Crystal record: Ag2SnBr4Cl2 (I4/mmm)

This crystal was derived from K2SnBr6 (Fm-3m) by replacing K by Rb, then replacing 33.3% of the Br by Cl in an ordered pattern, then replacing Rb by Ag.

Method
The geometry is from PBEsol (VASP, 520 eV cutoff) under symmetry constraints. Single-point runs followed with the hybrid HSE06 (VASP). Values from the machine-learned potential MACE-MPA-0 and r2SCAN (VASP) follow a separate relaxation.

Computing times, on virtual CPUs of a shared server
Method | k-points | One run
PBEsol (VASP) | 4×4×4 | 89 s on 1 CPU
r2SCAN (VASP) | 4×4×4 | 2.5 min on 1 CPU
HSE06 (VASP) | 2×2×2 | 5.7 min on 1 CPU
MACE-MPA-0 | n/a | under 1 s on 1 CPU
One run is the wall time to compute the 9-atom cell from scratch, at fixed geometry with those k-points, plus any analysis of its bands, orbitals and charges, which differs between methods.

The cell's proportions changed by 36% as it relaxed. A machine-learned potential finds that this structure, once disturbed, distorts and gains at least 220 meV per atom. The formation energy's elemental references include the Br2 molecule.

Structure
Tetragonal, I4/mmm (No. 139), with a = 7.683 Å, c = 7.872 Å
Ag 4d (0, 1/2, 1/4)
Cl 4e (0, 0, 0.302)
Br 8h (0.240, 0.240, 0)
Sn 2a (0, 0, 0)

Sn has 4 Br at 2.61 and 2 Cl at 2.37 Å.

Properties
Property | Method and value
Band gap (eV) | PBEsol gives 0.89, HSE06 gives 2.27, r2SCAN gives 1.59
Formation energy (eV/atom) | PBEsol gives −0.420, MACE-MPA-0 gives −0.510
Volume per atom (Å³) | PBEsol gives 25.82, MACE-MPA-0 gives 28.97, r2SCAN gives 27.15
Harmonic-mean electron mass (m_e) | PBEsol gives 0.263
Highest TO phonon at Γ (cm⁻¹) | PBEsol gives 337, MACE-MPA-0 gives 310

In PBEsol the gap is nearly direct; the valence edge is mainly Br p and Cl p; the conduction edge is mainly Ag s.

Stability
At 0 K, PBEsol finds it unstable, with imaginary vibration at the zone centre (down to 105i cm⁻¹).